Hexagonal NbRu3Co2 from first principles

NbRu3Co2 was modelled from MoRu3Co2 (P-6m2; itself made from Ru by substitution) by replacing Mo by Nb.

Structure relaxed by r2SCAN in our DFT code. Also run on that structure: PBEsol+SOC (VASP). Relaxed separately: PBEsol (our DFT code) and the machine-learned potential SevenNet-0.

Computing times, on virtual CPUs of a shared AMD EPYC server
Method | k-points | One run
r2SCAN (our DFT code) | 15×15×3 | 2 min on 1 CPU
PBEsol (our DFT code) | 15×15×3 | 67 s on 1 CPU
PBEsol+SOC (VASP) | 15×15×3 | not given
r2SCAN+rVV10 (our DFT code) | 15×15×3 | 81 s on 1 CPU
rMS-RPBEl (VASP) | 15×15×3 | not given
SevenNet-0 | n/a | under 1 s on 1 CPU
PBEsol+DMFT (w2dynamics) | 24×24×4 | not given
One run is the wall time to compute the 6-atom cell from scratch, at fixed geometry with those k-points, plus any analysis of its bands, orbitals and charges, which differs between methods. DMFT's k-points and times are for primitive cells, which can have fewer atoms, and one run covers its bands and all the iterations of its loop.

r2SCAN tends to overstate a metal's moments. The density of states is a broadened average over interpolated bands, and can be 20% or more from the value at the Fermi level itself. The spins were started parallel, and another order may lie lower.

Hexagonal, P-6m2 (No. 187), with a = 2.702 Å, c = 12.796 Å
Co 2i (2/3, 1/3, 0.3413)
Nb 1e (2/3, 1/3, 0)
Ru 2g (0, 0, 0.1840), 1b (0, 0, 1/2)

Property | Method and value
Formation energy (eV/atom) | r2SCAN gives 0.210, PBEsol gives 0.170, SevenNet-0 gives 0.101
Spin moment per atom (μB) | r2SCAN gives 0.70, PBEsol gives 0.37, PBEsol+SOC gives 0.41
Volume per atom (Å³) | r2SCAN gives 13.48, PBEsol gives 13.08, SevenNet-0 gives 13.87
Bulk modulus (GPa) | PBEsol gives 269
Density of states at E_F (states/eV per atom) | r2SCAN gives 1.10, PBEsol gives 1.16, PBEsol+SOC gives 1.21
Shear modulus (GPa) | PBEsol gives 82
Debye temperature from elasticity (K) | PBEsol gives 390
Highest phonon at Γ (cm⁻¹) | r2SCAN gives 261, PBEsol gives 292, SevenNet-0 gives 254

It has no band gap in r2SCAN, and the states at the Fermi level are mainly Ru d and Co d. The hybrid HSE06 in our DFT code has no result, as its electronic state failed the program's own checks. Dynamical mean-field theory (PBEsol+DMFT in w2dynamics; U = 7.3 eV and J = 0.88 eV on Co d; U = 3 eV and J = 0.48 eV on Nb d; U = 4.7 eV and J = 0.62 eV on Ru d) describes the paramagnet at 600 K. Such results depend on U and J. The paramagnet is a Fermi liquid. It has a mass enhancement of 1.6 and no large unscreened d moment.

At 0 K, r2SCAN finds no imaginary vibration at the zone centre, though SevenNet-0 finds a vibration that is very soft or unstable. In r2SCAN it is unstable against its elements.